Relaxed structures: TiAl2

Biaxial strain was applied to TiAl2 in the (001) plane. Positive strain is tensile. Indices refer to the conventional cell of the ordered crystal (Pmmn). On the tetragonal axes of the simpler crystal in which Al and Ti aren't told apart, (001) is of the type {100}. The atoms and the rest of the lattice relaxed, so that the only stress is the imposed one.

TiAl2 (Pmmn), -1.5% biaxial strain in the (001) plane, relaxed in r2SCAN (VASP):
{"group": "Pmmn", "origin": 2, "cell": {"a": 3.038, "b": 3.711, "c": 8.53}, "sites": [["Al", "2a", 0.25, 0.25, 0.4151], ["Al", "2a", 0.25, 0.25, 0.7495], ["Ti", "2a", 0.25, 0.25, 0.0847]]}

TiAl2 (Pmmn), -1.5% biaxial strain in the (001) plane, relaxed in PBEsol (VASP):
{"group": "Pmmn", "origin": 2, "cell": {"a": 3.039, "b": 3.692, "c": 8.513}, "sites": [["Al", "2a", 0.25, 0.25, 0.4138], ["Al", "2a", 0.25, 0.25, 0.7519], ["Ti", "2a", 0.25, 0.25, 0.0835]]}

TiAl2 (Pmmn), -0.75% biaxial strain in the (001) plane, relaxed in r2SCAN (VASP):
{"group": "Pmmn", "origin": 2, "cell": {"a": 3.061, "b": 3.739, "c": 8.491}, "sites": [["Al", "2a", 0.25, 0.25, 0.415], ["Al", "2a", 0.25, 0.25, 0.7495], ["Ti", "2a", 0.25, 0.25, 0.0844]]}

TiAl2 (Pmmn), -0.75% biaxial strain in the (001) plane, relaxed in PBEsol (VASP):
{"group": "Pmmn", "origin": 2, "cell": {"a": 3.062, "b": 3.72, "c": 8.473}, "sites": [["Al", "2a", 0.25, 0.25, 0.4138], ["Al", "2a", 0.25, 0.25, 0.7519], ["Ti", "2a", 0.25, 0.25, 0.0833]]}

TiAl2 (Pmmn), +0.75% biaxial strain in the (001) plane, relaxed in r2SCAN (VASP):
{"group": "Pmmn", "origin": 2, "cell": {"a": 3.107, "b": 3.795, "c": 8.42}, "sites": [["Al", "2a", 0.25, 0.25, 0.4149], ["Al", "2a", 0.25, 0.25, 0.7496], ["Ti", "2a", 0.25, 0.25, 0.0839]]}

TiAl2 (Pmmn), +0.75% biaxial strain in the (001) plane, relaxed in PBEsol (VASP):
{"group": "Pmmn", "origin": 2, "cell": {"a": 3.109, "b": 3.776, "c": 8.403}, "sites": [["Al", "2a", 0.25, 0.25, 0.4138], ["Al", "2a", 0.25, 0.25, 0.7519], ["Ti", "2a", 0.25, 0.25, 0.0828]]}

TiAl2 (Pmmn), +1.5% biaxial strain in the (001) plane, relaxed in r2SCAN (VASP):
{"group": "Pmmn", "origin": 2, "cell": {"a": 3.13, "b": 3.824, "c": 8.388}, "sites": [["Al", "2a", 0.25, 0.25, 0.4149], ["Al", "2a", 0.25, 0.25, 0.7496], ["Ti", "2a", 0.25, 0.25, 0.0836]]}

TiAl2 (Pmmn), +1.5% biaxial strain in the (001) plane, relaxed in PBEsol (VASP):
{"group": "Pmmn", "origin": 2, "cell": {"a": 3.132, "b": 3.804, "c": 8.371}, "sites": [["Al", "2a", 0.25, 0.25, 0.4138], ["Al", "2a", 0.25, 0.25, 0.7519], ["Ti", "2a", 0.25, 0.25, 0.0826]]}

TiAl2 (Pmmn), +1.5% biaxial strain in the (001) plane, other dimensions held, relaxed in r2SCAN (VASP):
{"group": "Pmmn", "origin": 2, "cell": {"a": 3.13, "b": 3.824, "c": 8.454}, "sites": [["Al", "2a", 0.25, 0.25, 0.4147], ["Al", "2a", 0.25, 0.25, 0.7501], ["Ti", "2a", 0.25, 0.25, 0.0837]]}

TiAl2 (Pmmn), +1.5% biaxial strain in the (001) plane, other dimensions held, relaxed in PBEsol (VASP):
{"group": "Pmmn", "origin": 2, "cell": {"a": 3.132, "b": 3.804, "c": 8.437}, "sites": [["Al", "2a", 0.25, 0.25, 0.4136], ["Al", "2a", 0.25, 0.25, 0.7524], ["Ti", "2a", 0.25, 0.25, 0.0827]]}
